Y3Co3As4 (I-43d)

The starting structure is that of Y3Cu3Sb4 (I-43d), with Cu replaced by Co, and Sb replaced by As.

VASP relaxed the atoms and the lattice in PBE, with PBE PAW potentials (Co, As, Y_sv), a 520 eV cutoff, Gaussian smearing of 0.1 eV and 4×4×4 k-points along the computed cell's own vectors. The spins are collinear and spin–orbit coupling is left out, so no moment has an orbital part. An atom's moment is the part within a sphere round it, so the atoms' moments needn't add up to the cell's. In a test, such moments on V to Ni lay typically 0.2 to 0.4 μB from measured ordered moments. In a test, a search of spin orders like the one below ended with antiparallel spins for three in four known antiferromagnets, and with parallel ones for seven in eight ferromagnets.

Computing times, on virtual CPUs of a shared server
Method | k-points | Work | Runs | Total CPU time
PBE (VASP) | 4×4×4 | 1 cell of 20 atoms, relaxed | 4 | 3.1 h
A total includes any relaxation, mostly from another method's geometry, and further runs for band edges, spin states, other properties or references, whose cells and meshes can differ.

The PBE formation energy is against the pure elements, each relaxed by the same method, and has no fitted corrections. In a test on known compounds, such values lay typically 0.05 eV per atom from measured enthalpies, and over 0.18 in one case of ten. It doesn't show whether the crystal is stable against other compounds.

The crystal is cubic, I-43d (No. 220), with a = 9.040 Å. These and the sites are of the conventional cell, and the computed one has 20 atoms.

Element | Site | Position | Spin moment in PBE (μB)
Co | 12a | 0, 1/4, 0.3750 | 0.60
As | 16c | 0.1844, 0.1844, 0.1844 | 0.03
Y | 12b | 0, 1/4, 0.8750 | 0.03

Property | Method and value
Net spin moment of the 20-atom cell | PBE gives 4.47 μB
Formation energy | PBE gives −0.751 eV/atom
Volume | PBE gives 18.47 Å³ per atom

In PBE the state given has parallel spins, and no gap or one of under 0.1 eV. Its spins started with sizes of 2.5 μB on Co. The crystal was first relaxed from a start with parallel spins, and two other patterns of signs were then tried at that geometry. The first state is the one given. The nearest other had no atom with a moment of 0.1 μB or more, with a net moment of 0.00 μB for this cell, and lay 13 meV per atom of Co above it. An order that wasn't tried may lie lower. The relaxation kept the symmetry of the atoms and their starting spins. Any distortions of under 0.02 Å were then averaged out.